Relaxed structures: WMoS3Te

Biaxial strain was applied to a sheet of WMoS3Te in its plane. Positive strain is tensile. Only the atoms relaxed in the strained cells.

A sheet of WMoS3Te, relaxed in r2SCAN (VASP):
6
Lattice="5.6387 0 0 0 3.2698 0 0 0 16.5203" pbc="T T F"
Te 3.76 0 6.513
S 0.937 1.635 6.931
Mo 2.793 1.635 8.445
W 0.029 0 8.453
S 3.768 0 9.931
S 0.929 1.635 10.002

A sheet of WMoS3Te, relaxed in PBEsol (VASP):
6
Lattice="5.5573 0 0 0 3.2264 0 0 0 16.5203" pbc="T T F"
Te 3.702 0 6.507
S 0.927 1.613 6.918
Mo 2.754 1.613 8.45
W 0.028 0 8.451
S 3.71 0 9.943
S 0.919 1.613 10.007

A sheet of WMoS3Te, +0.8% biaxial strain in its plane, relaxed in r2SCAN (VASP):
6
Lattice="5.6843 0 0 0 3.296 0 0 0 16.5203" pbc="T T F"
Te 3.792 0 6.525
S 0.944 1.648 6.938
Mo 2.813 1.648 8.444
W 0.032 0 8.453
S 3.8 0 9.92
S 0.935 1.648 9.995

A sheet of WMoS3Te, +0.8% biaxial strain in its plane, relaxed in PBEsol (VASP):
6
Lattice="5.6017 0 0 0 3.2522 0 0 0 16.5203" pbc="T T F"
Te 3.732 0 6.519
S 0.934 1.626 6.926
Mo 2.774 1.626 8.449
W 0.031 0 8.451
S 3.741 0 9.931
S 0.925 1.626 9.999

A sheet of WMoS3Te, +1.6% biaxial strain in its plane, relaxed in r2SCAN (VASP):
6
Lattice="5.7294 0 0 0 3.3222 0 0 0 16.5203" pbc="T T F"
Te 3.822 0 6.536
S 0.95 1.661 6.945
Mo 2.832 1.661 8.444
W 0.035 0 8.453
S 3.832 0 9.909
S 0.941 1.661 9.988

A sheet of WMoS3Te, +1.6% biaxial strain in its plane, relaxed in PBEsol (VASP):
6
Lattice="5.6462 0 0 0 3.2781 0 0 0 16.5203" pbc="T T F"
Te 3.762 0 6.531
S 0.941 1.639 6.933
Mo 2.793 1.639 8.448
W 0.034 0 8.451
S 3.773 0 9.919
S 0.931 1.639 9.992

A sheet of WMoS3Te, +3.2% biaxial strain in its plane, relaxed in r2SCAN (VASP):
6
Lattice="5.8196 0 0 0 3.3745 0 0 0 16.5203" pbc="T T F"
Te 3.884 0 6.558
S 0.964 1.687 6.958
Mo 2.872 1.687 8.442
W 0.041 0 8.452
S 3.896 0 9.889
S 0.953 1.687 9.975

A sheet of WMoS3Te, +3.2% biaxial strain in its plane, relaxed in PBEsol (VASP):
6
Lattice="5.7351 0 0 0 3.3297 0 0 0 16.5203" pbc="T T F"
Te 3.823 0 6.554
S 0.954 1.665 6.948
Mo 2.831 1.665 8.447
W 0.04 0 8.45
S 3.835 0 9.898
S 0.943 1.665 9.978
